Relaxed structures: Ga4NP3

A uniaxial stress strained Ga4NP3 along [1-100]. Positive strain is tensile. The atoms and the rest of the lattice relaxed, so that the only stress is the imposed one.

Ga4NP3 (P3m1), relaxed in LDA (GPAW):
{"group": "P3m1", "cell": {"a": 3.682, "c": 12.132}, "sites": [["Ga", "1b", "1/3", "2/3", 0.0247], ["Ga", "1b", "1/3", "2/3", 0.4925], ["Ga", "1c", "2/3", "1/3", 0.2274], ["Ga", "1c", "2/3", "1/3", 0.7579], ["N", "1b", "1/3", "2/3", 0.187], ["P", "1b", "1/3", "2/3", 0.686], ["P", "1c", "2/3", "1/3", 0.4214], ["P", "1c", "2/3", "1/3", 0.951]]}

Ga4NP3 (P3m1), -1% uniaxial strain along [1-100], relaxed in r2SCAN (VASP):
{"group": "Cm", "cell": {"a": 6.338, "b": 3.711, "c": 12.162, "beta": 90.01}, "sites": [["Ga", "2a", 0.1643, 0.5, 0.2283], ["Ga", "2a", 0.1681, 0.5, 0.7578], ["Ga", "2a", 0.3324, 0, 0.0241], ["Ga", "2a", 0.3331, 0, 0.493], ["N", "2a", 0.3331, 0, 0.1854], ["P", "2a", 0.1678, 0.5, 0.9508], ["P", "2a", 0.1683, 0.5, 0.4223], ["P", "2a", 0.3328, 0, 0.6864]]}

Ga4NP3 (P3m1), -1% uniaxial strain along [1-100], relaxed in PBEsol (VASP):
{"group": "Cm", "cell": {"a": 6.322, "b": 3.702, "c": 12.137, "beta": 90.01}, "sites": [["Ga", "2a", 0.1643, 0.5, 0.7722], ["Ga", "2a", 0.1672, 0.5, 0.242], ["Ga", "2a", 0.3329, 0, 0.9756], ["Ga", "2a", 0.3336, 0, 0.5069], ["N", "2a", 0.333, 0, 0.8144], ["P", "2a", 0.1683, 0.5, 0.0492], ["P", "2a", 0.1689, 0.5, 0.578], ["P", "2a", 0.3319, 0, 0.3137]]}

Ga4NP3 (P3m1), -1% uniaxial strain along [1-100], relaxed in LDA (GPAW):
{"group": "Cm", "cell": {"a": 6.314, "b": 3.697, "c": 12.15, "beta": 90.02}, "sites": [["Ga", "2a", 0.1648, 0.5, 0.7725], ["Ga", "2a", 0.1673, 0.5, 0.2419], ["Ga", "2a", 0.3327, 0, 0.9751], ["Ga", "2a", 0.3336, 0, 0.5073], ["N", "2a", 0.3326, 0, 0.8131], ["P", "2a", 0.1681, 0.5, 0.0492], ["P", "2a", 0.169, 0.5, 0.5789], ["P", "2a", 0.3319, 0, 0.3142]]}

Ga4NP3 (P3m1), +1% uniaxial strain along [1-100], relaxed in r2SCAN (VASP):
{"group": "Cm", "cell": {"a": 6.466, "b": 3.682, "c": 12.134, "beta": 90.02}, "sites": [["Ga", "2a", 0.1665, 0.5, 0.0239], ["Ga", "2a", 0.1669, 0.5, 0.4926], ["Ga", "2a", 0.3293, 0, 0.2282], ["Ga", "2a", 0.3344, 0, 0.7574], ["N", "2a", 0.1667, 0.5, 0.1855], ["P", "2a", 0.1658, 0.5, 0.6867], ["P", "2a", 0.3351, 0, 0.9511], ["P", "2a", 0.3352, 0, 0.4227]]}

Ga4NP3 (P3m1), +1% uniaxial strain along [1-100], relaxed in PBEsol (VASP):
{"group": "Cm", "cell": {"a": 6.45, "b": 3.673, "c": 12.105, "beta": 90.01}, "sites": [["Ga", "2a", 0.1664, 0.5, 0.0241], ["Ga", "2a", 0.1668, 0.5, 0.4927], ["Ga", "2a", 0.3304, 0, 0.2276], ["Ga", "2a", 0.3339, 0, 0.7576], ["N", "2a", 0.1668, 0.5, 0.1857], ["P", "2a", 0.1653, 0.5, 0.6867], ["P", "2a", 0.335, 0, 0.9511], ["P", "2a", 0.3353, 0, 0.4225]]}

Ga4NP3 (P3m1), +1% uniaxial strain along [1-100], relaxed in LDA (GPAW):
{"group": "Cm", "cell": {"a": 6.441, "b": 3.667, "c": 12.114, "beta": 90.01}, "sites": [["Ga", "2a", 0.1662, 0.5, 0.9754], ["Ga", "2a", 0.1669, 0.5, 0.5077], ["Ga", "2a", 0.3308, 0, 0.7726], ["Ga", "2a", 0.334, 0, 0.2423], ["N", "2a", 0.1663, 0.5, 0.8129], ["P", "2a", 0.1654, 0.5, 0.3138], ["P", "2a", 0.3349, 0, 0.0488], ["P", "2a", 0.3355, 0, 0.5784]]}

Ga4NP3 (P3m1), +2% uniaxial strain along [1-100], relaxed in r2SCAN (VASP):
{"group": "Cm", "cell": {"a": 6.53, "b": 3.67, "c": 12.118, "beta": 90.07}, "sites": [["Ga", "2a", 0.1669, 0.5, 0.4924], ["Ga", "2a", 0.167, 0.5, 0.0237], ["Ga", "2a", 0.3262, 0, 0.2282], ["Ga", "2a", 0.334, 0, 0.7572], ["N", "2a", 0.1684, 0.5, 0.1854], ["P", "2a", 0.1639, 0.5, 0.6869], ["P", "2a", 0.3367, 0, 0.4229], ["P", "2a", 0.3369, 0, 0.9512]]}

Ga4NP3 (P3m1), +2% uniaxial strain along [1-100], relaxed in PBEsol (VASP):
{"group": "Cm", "cell": {"a": 6.514, "b": 3.659, "c": 12.088, "beta": 90.04}, "sites": [["Ga", "2a", 0.1667, 0.5, 0.024], ["Ga", "2a", 0.1672, 0.5, 0.4925], ["Ga", "2a", 0.3263, 0, 0.2276], ["Ga", "2a", 0.3342, 0, 0.7574], ["N", "2a", 0.1676, 0.5, 0.1857], ["P", "2a", 0.1639, 0.5, 0.6868], ["P", "2a", 0.3369, 0, 0.9513], ["P", "2a", 0.3372, 0, 0.4227]]}

Ga4NP3 (P3m1), +2% uniaxial strain along [1-100], relaxed in LDA (GPAW):
{"group": "Cm", "cell": {"a": 6.505, "b": 3.655, "c": 12.094, "beta": 90.01}, "sites": [["Ga", "2a", 0.1662, 0.5, 0.9756], ["Ga", "2a", 0.1673, 0.5, 0.5079], ["Ga", "2a", 0.3281, 0, 0.7727], ["Ga", "2a", 0.3341, 0, 0.2425], ["N", "2a", 0.1665, 0.5, 0.8129], ["P", "2a", 0.1639, 0.5, 0.3136], ["P", "2a", 0.3365, 0, 0.0486], ["P", "2a", 0.3375, 0, 0.5781]]}

Ga4NP3 (P3m1), +2% uniaxial strain along [1-100], other dimensions held, relaxed in r2SCAN (VASP):
{"group": "Cm", "cell": {"a": 6.53, "b": 3.696, "c": 12.148, "beta": 90.0}, "sites": [["Ga", "2a", 0.1668, 0.5, 0.5076], ["Ga", "2a", 0.1671, 0.5, 0.9764], ["Ga", "2a", 0.3277, 0, 0.7718], ["Ga", "2a", 0.3337, 0, 0.2428], ["N", "2a", 0.168, 0.5, 0.8148], ["P", "2a", 0.1645, 0.5, 0.313], ["P", "2a", 0.3358, 0, 0.5769], ["P", "2a", 0.3363, 0, 0.0486]]}

Ga4NP3 (P3m1), +2% uniaxial strain along [1-100], other dimensions held, relaxed in PBEsol (VASP):
{"group": "Cm", "cell": {"a": 6.514, "b": 3.687, "c": 12.121, "beta": 90.0}, "sites": [["Ga", "2a", 0.1667, 0.5, 0.9761], ["Ga", "2a", 0.1669, 0.5, 0.5076], ["Ga", "2a", 0.3282, 0, 0.7724], ["Ga", "2a", 0.3341, 0, 0.2427], ["N", "2a", 0.1675, 0.5, 0.8145], ["P", "2a", 0.1648, 0.5, 0.313], ["P", "2a", 0.336, 0, 0.5772], ["P", "2a", 0.336, 0, 0.0486]]}

Ga4NP3 (P3m1), +2% uniaxial strain along [1-100], other dimensions held, relaxed in LDA (GPAW):
{"group": "Cm", "cell": {"a": 6.505, "b": 3.682, "c": 12.132, "beta": 90.0}, "sites": [["Ga", "2a", 0.1664, 0.5, 0.9757], ["Ga", "2a", 0.1671, 0.5, 0.5079], ["Ga", "2a", 0.3292, 0, 0.7726], ["Ga", "2a", 0.3341, 0, 0.2426], ["N", "2a", 0.1665, 0.5, 0.8132], ["P", "2a", 0.1648, 0.5, 0.3135], ["P", "2a", 0.3358, 0, 0.0485], ["P", "2a", 0.3363, 0, 0.578]]}
